NaAuZn2Sn (I4mm)

This crystal was modelled from SrAuZn2Sn (I4mm) by replacing Sr by Na.

Method
Our DFT code relaxed the cell in r2SCAN, with our DFT code's soft PAW datasets, plane waves to 500 eV, Gaussian smearing of 0.1 eV. A copy was also relaxed with the hybrid HSE06 (our DFT code), the machine-learned potential SevenNet-l3i5 and AM05 (VASP).

Computing times, on virtual CPUs of a shared AMD EPYC server
Method | k-points | One run
r2SCAN (our DFT code) | 9×9×9 | 56 s on 1 CPU
AM05 (VASP) | 9×9×9 | not given
r2SCAN+SOC (our DFT code) | 9×9×9 | 2.3 min on 1 CPU
HISS (our DFT code) | 7×7×7 | 70 s on 4 CPUs
HSE06 (our DFT code) | 7×7×7 | 66 s on 4 CPUs
SevenNet-l3i5 | n/a | under 1 s on 1 CPU
One run is the wall time to compute the 5-atom cell from scratch, at fixed geometry with those k-points, plus any analysis of its bands, orbitals and charges, which differs between methods.

The cell's proportions changed by 26% as it relaxed. HSE06 tends to make a metal's bands too wide and its moments too large, so a GGA is often nearer to measurement. The density of states is a broadened average over interpolated bands, and can be 20% or more from the value at the Fermi level itself.

Properties
Property | r2SCAN | HSE06 | SevenNet-l3i5 | AM05
Formation energy (eV/atom) | −0.164 | −0.135 | −0.195 | −0.113
Volume per atom (Å³) | 20.59 | 21.05 | 21.70 | 20.34
Density of states at E_F (states/eV per atom) | 0.42 | 0.39 | n/a | 0.43
Highest phonon at Γ (cm⁻¹) | 173 | 173 | 148 | n/a

It has no band gap in r2SCAN. It has none in HISS or HSE06 either.

Stability
At 0 K, r2SCAN finds no imaginary vibration at the zone centre, though PBEsol in our DFT code finds it unstable against strain.

Structure
The crystal is tetragonal, I4mm (No. 107), with a = 4.033 Å, c = 12.661 Å. Its sites are Zn 4b (0, 1/2, 0.2355); Na 2a (0, 0, 0.0181); Sn 2a (0, 0, 0.3862); Au 2a (0, 0, 0.6019).